Computed properties of MgCoO2 (Ama2)

This crystal was modelled from MgZnO2 (Ama2; itself made from ZnO by substitution) by replacing Zn by Co.

The geometry is from PBE (VASP, 520 eV cutoff) under symmetry constraints. Values from the machine-learned potential MACE-MPA-0 follow a separate relaxation.

Computing times, on virtual CPUs of a shared server
Method | k-points | One run
PBE (VASP) | 5×6×6 | 4.1 min on 8 CPUs
MACE-MPA-0 | n/a | under 1 s on 1 CPU
One run is the wall time to compute the 16-atom cell from scratch, at fixed geometry with those k-points, plus any analysis of its bands, orbitals and charges, which differs between methods.

Bulk MgCoO2 was computed with parallel spins. At its relaxed geometry under PBE, the lower of two antiparallel starts ends within 15 meV per magnetic atom, so the true order is left open.

The crystal is orthorhombic (Ama2). Its primitive cell in extended XYZ format, in Å:
16
Lattice="6.4983 0 0 0 3.9348 3.937 0 -3.9348 3.937" pbc="T T T"
O 4.874 0.009 6.453
O 4.874 0.01 1.427
O 0.004 1.423 3.917
O 6.495 -1.423 3.917
O 1.625 -0.009 6.453
O 1.625 -0.01 1.427
O 3.246 1.423 3.917
O 3.253 -1.423 3.917
Mg 4.874 -2.536 3.946
Mg 0 0 2.515
Mg 1.625 2.536 3.946
Mg 3.249 0 2.515
Co 4.874 2.489 3.964
Co 0 0 5.357
Co 1.625 -2.489 3.964
Co 3.249 0 5.357

Mg has 4 O at 1.95 to 2.00 Å; Co has 4 O at 1.95 to 2.05 Å.

Property | PBE | MACE-MPA-0
Band gap (eV) | 0.40 | n/a
Formation energy (eV/atom) | −1.629 | n/a
Spin moment per atom (μB) | 0.75 | n/a
Volume per atom (Å³) | 12.58 | 12.72
Bulk modulus (GPa) | n/a | 107

In PBE the valence edge is mainly Co d; the conduction edge is mainly Co d.

A sample of this composition has been made, with a cell that fits Fm-3m (Chen et al., 2015).

At 0 K, MACE-MPA-0 finds no imaginary vibration at the zone centre.